Computed properties of Sn4SiC4Ge (I-4)

Sn4SiC4Ge was modelled from Si5C4Ge (I-4; itself made from SiC by substitution) by replacing 80% of the Si by Sn in an ordered pattern.

The geometry is from PBE (420 eV cutoff) under symmetry constraints. Single-point runs followed with the hybrid HSE06. Values from the machine-learned potential PET-OMat-S+D3(BJ) follow a separate relaxation.

Computing times, on virtual CPUs of a shared Intel Xeon (Granite Rapids) server
Method | k-points | One run
PBE | 7×7×7 | 2.5 min on 1 CPU
r2SCAN | 7×7×7 | 1.8 min on 1 CPU
HSE06 | 4×4×4 | 3.6 min on 2 CPUs
PET-OMat-S+D3(BJ) | n/a | under 1 s on 1 CPU
One run is the wall time to compute the 10-atom cell from scratch, at fixed geometry with those k-points, plus any analysis of its bands, orbitals and charges, which differs between methods.

The formation energy's elemental references include diamond-cubic C.

Property | Method and value
Band gap (eV) | PBE gives 0.77, HSE06 gives 1.38
Formation energy (eV/atom) | PBE gives 0.609, PET-OMat-S+D3(BJ) gives 0.557
Volume per atom (Å³) | PBE gives 16.96, PET-OMat-S+D3(BJ) gives 16.51
Bulk modulus (GPa) | PET-OMat-S+D3(BJ) gives 113
Harmonic-mean hole mass (m_e) | PBE gives 0.18

In PBE the gap is direct; the conduction edge is mainly C s and Sn s.

At 0 K, PET-OMat-S+D3(BJ) finds no imaginary vibration in a supercell of 80 atoms. In PBE it is unstable against its elements.

The crystal is tetragonal (I-4). Its primitive cell in fractional coordinates:
a, b, c = 6.291, 6.291, 6.291 Å; α, β, γ = 99.64°, 99.64°, 131.7°
C 0.6443 0.8835 0.5838
C 0.9394 0.3557 0.2392
C 0.1165 0.7003 0.7608
C 0.2997 0.0606 0.4162
Si 0.25 0.75 0.5
Sn 0.4414 0.0997 0.1123
Sn 0.6709 0.5586 0.6583
Sn 0.9003 0.0126 0.3417
Sn 0.9874 0.3291 0.8877
Ge 0.5 0.5 0